Relaxed structures: RhCo

Films of RhCo with (110) faces were cut to different thicknesses. Each has the bulk's composition, and bare surfaces. Indices refer to the conventional cell of the ordered crystal (P4mm). On the cubic axes of the simpler crystal in which Co and Rh aren't told apart, (110) is of the type {100}. The in-plane lattice was held at the bulk's, and all atoms relaxed.

The (110) surface of RhCo (P4mm), 3.7 Å film, spin-polarized, relaxed in PBEsol:
12
Lattice="10.6036 0 0 0 3.6966 0 0 0 14.8483" pbc="T T F"
Rh 1.736 0 6.522
Rh 8.866 0 6.487
Rh 3.671 1.848 6.536
Co 5.454 0 6.636
Co -0.001 1.848 6.62
Co 7.093 1.848 6.643
Co -0.001 0 8.228
Co 7.093 0 8.205
Co 5.454 1.848 8.213
Rh 3.671 0 8.312
Rh 1.736 1.848 8.327
Rh 8.866 1.848 8.361

The (110) surface of RhCo (P4mm), 5.5 Å film, spin-polarized, relaxed in PBEsol:
18
Lattice="10.6036 0 0 0 3.6966 0 0 0 16.6966" pbc="T T F"
Rh 1.716 0 6.502
Rh 8.857 0 6.483
Rh 3.717 1.848 6.501
Co 5.509 0 6.637
Co 0.023 1.848 6.617
Co 6.992 1.848 6.618
Rh 3.694 0 8.348
Co 7.089 0 8.348
Co 10.591 0 8.348
Rh 1.778 1.848 8.348
Co 5.455 1.848 8.348
Rh 8.828 1.848 8.348
Co 5.509 0 10.059
Co 0.023 1.848 10.08
Co 6.992 1.848 10.079
Rh 1.716 0 10.195
Rh 8.857 0 10.213
Rh 3.717 1.848 10.195

The (110) surface of RhCo (P4mm), 7.4 Å film, spin-polarized, relaxed in PBEsol:
24
Lattice="10.6036 0 0 0 3.6966 0 0 0 18.5449" pbc="T T F"
Rh 1.725 0 6.492
Rh 8.84 0 6.487
Rh 3.74 1.848 6.493
Co 0.011 1.848 6.624
Co 5.515 0 6.662
Co 6.99 1.848 6.664
Co 0.006 0 8.31
Rh 3.667 0 8.309
Rh 1.776 1.848 8.329
Rh 8.848 1.848 8.325
Co 7.08 0 8.36
Co 5.438 1.848 8.391
Rh 1.776 0 10.216
Co 5.438 0 10.154
Rh 8.848 0 10.22
Co 0.006 1.848 10.235
Rh 3.667 1.848 10.236
Co 7.08 1.848 10.184
Co 0.011 0 11.921
Co 6.99 0 11.881
Co 5.515 1.848 11.883
Rh 3.74 0 12.052
Rh 1.725 1.848 12.053
Rh 8.84 1.848 12.058
